Relaxed structures: Mn2NCl

Biaxial strain was applied to Mn2NCl in the (0001) plane. Positive strain is tensile. Indices refer to the conventional cell of the ordered crystal (P3m1). The atoms and the rest of the lattice relaxed, so that the only stress is the imposed one.

Mn2NCl (P3m1), spin-polarized, relaxed in PBE (VASP):
{"group": "P3m1", "cell": {"a": 3.173, "c": 6.115}, "sites": [["Cl", "1b", "1/3", "2/3", 0.1764], ["Mn", "1a", 0, 0, 0.9018], ["Mn", "1b", "1/3", "2/3", 0.5763], ["N", "1a", 0, 0, 0.5955]]}

Mn2NCl (P3m1), -1.2% biaxial strain in the (0001) plane, spin-polarized, relaxed in PBE (VASP):
{"group": "P3m1", "cell": {"a": 3.135, "c": 6.146}, "sites": [["Cl", "1b", "1/3", "2/3", 0.1771], ["Mn", "1a", 0, 0, 0.9019], ["Mn", "1b", "1/3", "2/3", 0.5747], ["N", "1a", 0, 0, 0.5964]]}

Mn2NCl (P3m1), +1.2% biaxial strain in the (0001) plane, spin-polarized, relaxed in PBE (VASP):
{"group": "P3m1", "cell": {"a": 3.211, "c": 6.083}, "sites": [["Cl", "1b", "1/3", "2/3", 0.176], ["Mn", "1a", 0, 0, 0.9016], ["Mn", "1b", "1/3", "2/3", 0.5775], ["N", "1a", 0, 0, 0.5949]]}

Mn2NCl (P3m1), +2.4% biaxial strain in the (0001) plane, other dimensions held, spin-polarized, relaxed in PBE (VASP):
{"group": "P3m1", "cell": {"a": 3.249, "c": 6.114}, "sites": [["Cl", "1b", "1/3", "2/3", 0.1744], ["Mn", "1a", 0, 0, 0.9008], ["Mn", "1b", "1/3", "2/3", 0.5792], ["N", "1a", 0, 0, 0.5955]]}
